Computed properties of La2Cu3IrSi4 (P-4m2)

This crystal was modelled from La2Cu3IrGe4 (P-4m2) by replacing Ge by Si.

The geometry is from r2SCAN (our DFT code, 500 eV cutoff) under symmetry constraints. Values from the hybrid HSE06 (our DFT code), PBEsol (our DFT code) and the machine-learned potential SevenNet-0 follow a separate relaxation.

Computing times, on virtual CPUs of a shared AMD EPYC server
Method | k-points | One run
r2SCAN (our DFT code) | 8×8×4 | 86 s on 1 CPU
r2SCAN (VASP) | 8×8×4 | not given
PBEsol (our DFT code) | 8×8×4 | 73 s on 1 CPU
r2SCAN+SOC (our DFT code) | 8×8×4 | 2 min on 2 CPUs
HSE06 (our DFT code) | 8×8×4 | 1.8 min on 8 CPUs
SevenNet-0 | n/a | under 1 s on 1 CPU
One run is the wall time to compute the 10-atom cell from scratch, at fixed geometry with those k-points, plus any analysis of its bands, orbitals and charges, which differs between methods.

HSE06 tends to make a metal's bands too wide and its moments too large, so a GGA is often nearer to measurement. The density of states is a broadened average over interpolated bands, and can be 20% or more from the value at the Fermi level itself.

The crystal is tetragonal (P-4m2). Its primitive cell in extended XYZ format, in Å:
10
Lattice="0 4.1442 0 0 0 4.1442 9.9997 0 0" pbc="T T T"
Cu 0 2.072 2.072
Cu 6.242 0 2.072
Cu 3.758 2.072 0
Si 5 2.072 2.072
Si 5 0 0
Si 8.737 0 2.072
Si 1.263 2.072 0
La 2.553 0 2.072
La 7.447 2.072 0
Ir 0 0 0

Property | r2SCAN | HSE06 | PBEsol | SevenNet-0
Formation energy (eV/atom) | −0.659 | −0.664 | −0.673 | −0.684
Volume per atom (Å³) | 17.17 | 17.20 | 16.74 | 17.40
Bulk modulus (GPa) | n/a | n/a | 128 | 116
Density of states at E_F (states/eV per atom) | 0.37 | 0.30 | 0.39 | n/a
Shear modulus (GPa) | n/a | n/a | 65 | 31
Debye temperature from elasticity (K) | n/a | n/a | 377 | 265

It has no band gap in r2SCAN. It has none in HSE06 either.

At 0 K, PBEsol finds no imaginary vibration at the zone centre, though HSE06 finds it unstable, with imaginary vibration at the zone centre (down to 57i cm⁻¹).